Magnetic moments of CoGaF5 (Cmcm)

The starting structure is that of MnAlF5 (Cmcm), with Mn replaced by Co, and Al replaced by Ga.

Method
VASP relaxed the atoms and the lattice in PBE+U, with PBE PAW potentials (F, Co, Ga_d), a 520 eV cutoff, Gaussian smearing of 0.05 eV, U = 3.32 eV on Co d and 5×3×3 k-points along the computed cell's own vectors. r2SCAN was run once at that geometry, with no U, from the same starting spins. The spins are collinear and spin–orbit coupling is left out, so no moment has an orbital part. An atom's moment is the part within a sphere round it, so the atoms' moments needn't add up to the cell's. In a test, such moments on V to Ni lay typically 0.2 to 0.4 μB from measured ordered moments. In a test, a search of spin orders like the one below ended with antiparallel spins for three in four known antiferromagnets, and with parallel ones for seven in eight ferromagnets.

Computing times, on virtual CPUs of a shared Intel Xeon server
Method | k-points | Work | Runs | Total CPU time
PBE+U (VASP) | 5×3×3 | 1 cell of 28 atoms, relaxed | 8 | 7.4 h
r2SCAN (VASP) | 5×3×3 | 1 cell of 28 atoms, fixed geometry | 1 | 1.9 h
A total includes any relaxation, mostly from another method's geometry, and further runs for band edges, spin states, other properties or references, whose cells and meshes can differ.

A machine-learned potential finds that the relaxed structure, once disturbed, distorts and gains about 9 meV per atom or more. The PBE+U formation energy is against the pure elements, each relaxed by the same method but with no U on Co. It includes the fitted corrections of Wang et al. (2021) that the Materials Project uses: −0.462 eV for each F and −1.638 eV for each Co. In a test on known compounds, such values lay typically 0.05 eV per atom from measured enthalpies, and over 0.18 in one case of ten. It doesn't show whether the crystal is stable against other compounds.

Results
Net spin moment of the 28-atom cell: PBE+U gives 0.00 μB, r2SCAN gives 0.00 μB
Formation energy: PBE+U gives −2.637 eV/atom
Volume: PBE+U gives 12.96 Å³ per atom

In PBE+U the state given has antiparallel spins that cancel, and a gap at the computed k-points. Its spins started with sizes of 4 μB on Co. The cell was doubled to hold this order. The crystal was first relaxed from a start with parallel spins, and two other patterns of signs were then tried at that geometry. The lower lay 5 meV per atom of Co below the first state, so it was relaxed in its turn and is the one given. The first had parallel spins, with a net moment of 12.00 μB for this cell. So small a difference leaves the true order open. The relaxation kept the symmetry of the atoms and their starting spins. Any distortions of under 0.02 Å were then averaged out.

Structure
The crystal is orthorhombic (Cmcm). Its 28-atom cell in extended XYZ format, in Å:
28
Lattice="1.865 -5.0203 0 7.4602 0 0 0 0 9.691" pbc="T T T"
F 1.865 -1.895 7.268
F 3.73 -3.126 2.423
F 1.865 -4.321 1.034
F 3.73 -0.7 8.657
F 1.865 -1.612 3.764
F 3.73 -3.408 5.927
F 3.73 -3.408 8.61
F 1.865 -1.612 1.081
F 1.865 -4.321 3.812
F 3.73 -0.7 5.879
F 5.595 -1.895 7.268
F 7.46 -3.126 2.423
F 5.595 -4.321 1.034
F 7.46 -0.7 8.657
F 5.595 -1.612 3.764
F 7.46 -3.408 5.927
F 7.46 -3.408 8.61
F 5.595 -1.612 1.081
F 5.595 -4.321 3.812
F 7.46 -0.7 5.879
Co 1.865 0 0
Co 1.865 0 4.845
Co 5.595 0 0
Co 5.595 0 4.845
Ga 3.73 -2.069 7.268
Ga 1.865 -2.951 2.423
Ga 7.46 -2.069 7.268
Ga 5.595 -2.951 2.423

Spin moments in μB, in the same order of atoms:
PBE+U: 0.00 0.00 0.00 0.00 −0.03 −0.03 0.03 0.03 0.00 0.00 0.00 0.00 0.00 0.00 0.03 0.03 −0.03 −0.03 0.00 0.00 2.81 −2.81 −2.81 2.81 0.00 0.00 0.00 0.00
r2SCAN: 0.00 0.00 0.00 0.00 −0.03 −0.03 0.03 0.03 0.00 0.00 0.00 0.00 0.00 0.00 0.03 0.03 −0.03 −0.03 0.00 0.00 2.78 −2.78 −2.78 2.78 0.00 0.00 0.00 0.00